Computed properties of Ni2RuGa3 (P-3m1)

This crystal was derived from RuGa (Pm-3m) by replacing 66.7% of the Ru by Ni in an ordered pattern.

How was it computed?
VASP relaxed the cell in PBEsol, with PBE PAW potentials (Ni, Ga_d, Ru_pv), a 450 eV cutoff, Gaussian smearing of 0.1 eV. A copy was also relaxed with the machine-learned potential PET-OMAD-S.

Computing times, on virtual CPUs of a shared server
Method | k-points | One run
PBEsol (VASP) | 10×10×7 | 2 min on 1 CPU
PET-OMAD-S | n/a | under 1 s on 1 CPU
One run is the wall time to compute the 6-atom cell from scratch, at fixed geometry with those k-points, plus any analysis of its bands, orbitals and charges, which differs between methods.

A machine-learned potential finds that this structure, once disturbed, distorts and gains at least 9 meV per atom. The density of states is a broadened average over interpolated bands, and can be 20% or more from the value at the Fermi level itself. The properties listed below are for a state with no moment on Ni.

Where are the atoms?
The crystal is trigonal (P-3m1). Its primitive cell in extended XYZ format, in Å:
6
Lattice="2.9118 0 2.9118 0 2.9118 2.9118 -2.9387 -2.9387 2.9387" pbc="T T T"
Ga -2.886 -2.886 2.886
Ga -0.062 -0.062 2.973
Ga -0.018 -0.018 5.842
Ni -1.532 -1.532 4.443
Ni -1.416 -1.416 1.416
Ru 1.451 1.451 4.372

What is known of its stability?
At 0 K, PBEsol finds it unstable against strain.

What does the calculation predict?
Formation energy (eV/atom): PBEsol gives −0.365
Volume per atom (Å³): PBEsol gives 12.46, PET-OMAD-S gives 12.44
Density of states within 0.4 eV of E_F (states/eV per atom): PBEsol gives 0.55

It has no band gap in PBEsol, and the states at the Fermi level are mainly Ni d and Ru d.